Relaxed structures: Au3Cu5Sn8

In Au3Cu5Sn8, every Cu atom was replaced by Co, Pd or Ag. Each began in the structure of Au3Cu5Sn8, and the atoms and the lattice relaxed within its symmetry.

Au3Pd5Sn8 (Pm), held on the lattice of Au3Cu5Sn8, relaxed in PBEsol (VASP):
{"group": "Pm", "cell": {"a": 7.255, "b": 4.215, "c": 10.393, "beta": 90.08}, "sites": [["Au", "1a", 0.0003, 0, 0.4979], ["Au", "1a", 0.0022, 0, 0.7509], ["Au", "1b", 0.4961, 0.5, 0.7514], ["Pd", "1a", 0.0007, 0, 0.0015], ["Pd", "1a", 0.9976, 0, 0.2496], ["Pd", "1b", 0.4992, 0.5, 0.4985], ["Pd", "1b", 0.4999, 0.5, 0.0014], ["Pd", "1b", 0.5039, 0.5, 0.2487], ["Sn", "1a", 0.334, 0, 0.1265], ["Sn", "1a", 0.3418, 0, 0.6165], ["Sn", "1a", 0.6585, 0, 0.3692], ["Sn", "1a", 0.666, 0, 0.8882], ["Sn", "1b", 0.1653, 0.5, 0.888], ["Sn", "1b", 0.1736, 0.5, 0.3639], ["Sn", "1b", 0.826, 0.5, 0.6214], ["Sn", "1b", 0.835, 0.5, 0.1265]]}
